Crystal record: Cu7Ni (Im-3m)

This crystal was built from Ru7Ni (Im-3m; itself made from Fe7Co by substitution) by replacing Ru by Cu.

PBE: plane-wave DFT (Quantum ESPRESSO), gave the structure
MACE-MPA-0: machine-learned potential, relaxed for itself

Computing times, on virtual CPUs of a shared server
Method | k-points | One run
PBE (Quantum ESPRESSO) | 9×9×9 | 1.7 min on 8 CPUs
MACE-MPA-0 | n/a | under 1 s on 1 CPU
One run is the wall time to compute the 8-atom cell from scratch, at fixed geometry with those k-points, plus any analysis of its bands, orbitals and charges, which differs between methods.

A machine-learned potential finds that this structure, once disturbed, distorts and gains at least 38 meV per atom. The density of states is a broadened average over interpolated bands, and can be 20% or more from the value at the Fermi level itself. The properties listed below are for a state with no moment on Ni.

The crystal is cubic (Im-3m). Its primitive cell in JSON:
{"lattice_angstrom": [[-2.8671, 2.8671, 2.8671], [2.8671, -2.8671, 2.8671], [2.8671, 2.8671, -2.8671]], "species": ["Ni", "Cu", "Cu", "Cu", "Cu", "Cu", "Cu", "Cu"], "fractional": [[0.0, 0.0, 0.0], [0.0, 0.5, 0.5], [0.5, 0.5, 0.0], [0.5, 0.0, 0.5], [0.0, 0.0, 0.5], [0.0, 0.5, 0.0], [0.5, 0.0, 0.0], [0.5, 0.5, 0.5]]}

Formation energy (eV/atom): PBE gives 0.043, MACE-MPA-0 gives 0.040
Volume per atom (Å³): PBE gives 11.78, MACE-MPA-0 gives 11.91
Density of states at E_F (states/eV per atom): PBE gives 0.43

It has no band gap in PBE, and the states at the Fermi level are mainly Cu d and Ni d. The tight-binding model GFN1-xTB disagrees on the volume per atom, giving 13.73 Å³.

At 0 K, MACE-MPA-0 finds it unstable, with imaginary vibration at the zone centre (down to 42i cm⁻¹). In PBE it is unstable against its elements.